Tetragonal KAlNb2O6 from first principles

This crystal was modelled from KScTi2O6 (I-42m; itself made from SrTiO3 by substitution) by replacing Ti by Nb, then replacing Sc by Al.

Method
PBEsol: plane-wave DFT (VASP), gave the structure
SevenNet-0: machine-learned potential, relaxed for itself

Computing times, on virtual CPUs of a shared server
Method | k-points | One run
PBEsol (VASP) | 8×8×8 | 3 min on 1 CPU
SevenNet-0 | n/a | under 1 s on 1 CPU
One run is the wall time to compute the 10-atom cell from scratch, at fixed geometry with those k-points, plus any analysis of its bands, orbitals and charges, which differs between methods.

A machine-learned potential finds that this structure, once disturbed, distorts and gains at least 144 meV per atom. The density of states is a broadened average over interpolated bands, and can be 20% or more from the value at the Fermi level itself.

Properties
Formation energy (eV/atom): PBEsol gives −2.342, SevenNet-0 gives −2.224
Volume per atom (Å³): PBEsol gives 11.60, SevenNet-0 gives 12.11
Density of states at E_F (states/eV per atom): PBEsol gives 0.51

It has no band gap in PBEsol, and the states at the Fermi level are mainly Nb d.

Stability
At 0 K, SevenNet-0 finds it unstable, with imaginary vibration at the zone centre (down to 169i cm⁻¹).

Structure
The crystal is tetragonal (I-42m). Its primitive cell in JSON:
{"lattice_angstrom": [[-2.7277, 2.7277, 3.8981], [2.7277, -2.7277, 3.8981], [2.7277, 2.7277, -3.8981]], "species": ["O", "O", "O", "O", "O", "O", "K", "Al", "Nb", "Nb"], "fractional": [[0.5222, 0.5222, 0.6717], [0.1495, 0.4778, 0.0], [0.4778, 0.1495, 0.0], [0.8505, 0.8505, 0.3283], [0.5, 0.0, 0.5], [0.0, 0.5, 0.5], [0.0, 0.0, 0.0], [0.5, 0.5, 0.0], [0.75, 0.25, 0.5], [0.25, 0.75, 0.5]]}